Crystal record: Pt5PdS12 (C2/m)

Pt5PdS12 was modelled from Pt5PdSe12 (C2/m) by replacing Se by S.

Method
The geometry is from r2SCAN+D3(BJ) (VASP, 450 eV cutoff) under symmetry constraints. Single-point runs followed with the hybrid HSE06+D3(BJ) (VASP).

Computing times, on virtual CPUs of a shared Intel Xeon server
Method | k-points | One run
r2SCAN+D3(BJ) (VASP) | 6×6×3 | not given
r2SCAN+D3(BJ) (GPAW) | 6×6×3 | 44 min on 8 CPUs
HSE06+D3(BJ) (VASP) | 3×3×2 | not given
One run is the wall time to compute the 18-atom cell from scratch, at fixed geometry with those k-points, plus any analysis of its bands, orbitals and charges, which differs between methods.

Spin-orbit coupling is left out of the properties listed below, though the crystal holds Pt. The formation energy's elemental references include the S8 molecule.

Structure
The crystal is monoclinic (C2/m). Its primitive cell in fractional coordinates:
a, b, c = 6.12, 6.12, 10.782 Å; α, β, γ = 95.43°, 95.43°, 120°
S 0.1278 0.1278 0.3835
S 0.8722 0.8722 0.6165
S 0.2949 0.2949 0.8831
S 0.7051 0.7051 0.1169
S 0.7945 0.4612 0.3834
S 0.2055 0.5388 0.6166
S 0.5388 0.2055 0.6166
S 0.4612 0.7945 0.3834
S 0.039 0.3729 0.1169
S 0.961 0.6271 0.8831
S 0.6271 0.961 0.8831
S 0.3729 0.039 0.1169
Pd 0 0 0
Pt 0.5 0.5 0.5
Pt 0.6667 0.3333 0
Pt 0.3333 0.6667 0
Pt 0.8333 0.1667 0.5
Pt 0.1667 0.8333 0.5

Properties
Band gap (eV): r2SCAN+D3(BJ) gives 0.84, HSE06+D3(BJ) gives 1.26
Formation energy (eV/atom): r2SCAN+D3(BJ) gives −0.473
Volume per atom (Å³): r2SCAN+D3(BJ) gives 19.08
Harmonic-mean electron mass (m_e): r2SCAN+D3(BJ) gives 0.333

In r2SCAN+D3(BJ) the gap is indirect; the valence edge is mainly S p; the conduction edge is mainly Pt d, S p and Pd d. Rev-vdW-DF2 in the program VASP disagrees on the band gap, giving 0.51 eV. The tight-binding model GFN1-xTB has no result, as it relaxes the crystal to another structure.